Computed properties of Na2LiAlI4 (I4/mmm)

Na2LiAlI4 was built from Na3GaI4 (I4/mmm) by replacing 33.3% of the Na by Li in an ordered pattern, then replacing Ga by Al.

How was it computed?
HSE06: hybrid DFT (our DFT code), gave the structure
r2SCAN: meta-GGA DFT (our DFT code), relaxed for itself
HISS+SOC: hybrid DFT (our DFT code), relaxed for itself

Computing times, on virtual CPUs of a shared AMD EPYC server
Method | k-points | One run
HSE06 (our DFT code) | 5×5×5 | 49 s on 4 CPUs
r2SCAN (our DFT code) | 5×5×5 | 37 s on 1 CPU
HISS+SOC (our DFT code) | 3×3×3 | 2.2 min on 4 CPUs
One run is the wall time to compute the 8-atom cell from scratch, at fixed geometry with those k-points, plus any analysis of its bands, orbitals and charges, which differs between methods. Semilocal runs correct the energies, forces and stresses of HISS+SOC (our DFT code) for a coarse k-mesh, and a single run's time leaves them out.

The formation energy's elemental references include the I2 molecule. HISS is a doubly range-separated hybrid on PBE, with exact exchange only at middle range.

Where are the atoms?
{"space_group": "I4/mmm (No. 139)", "abc_angstrom": [6.46, 6.46, 12.714], "angles": [90, 90, 90], "sites": [["Li", "2a", 0, 0, 0], ["Na", "4d", 0, 0.5, 0.25], ["Al", "2b", 0, 0, 0.5], ["I", "4c", 0, 0.5, 0], ["I", "4e", 0, 0, 0.2323]]}

Na has 6 I at 3.18 to 3.24 Å; Li has 6 I at 2.95 to 3.23 Å; Al has 6 I at 3.23 to 3.40 Å.

What is known of its stability?
At 0 K, HSE06 finds it unstable, with imaginary vibration at the zone centre (down to 97i cm⁻¹), though local-orbital WC in the program SIESTA finds no imaginary vibration at the zone centre.

What does the calculation predict?
Property | HSE06 | r2SCAN | HISS+SOC
Band gap (eV) | 1.68 | 1.25 | 1.81
Formation energy (eV/atom) | −1.080 | −1.160 | n/a
Volume per atom (Å³) | 33.16 | 33.01 | 33.20
Bulk modulus (GPa) | n/a | n/a | 17
Harmonic-mean electron mass (m_e) | n/a | 0.225 | 0.242
Harmonic-mean hole mass (m_e) | n/a | 0.19 | 0.22

In HSE06 the gap is direct.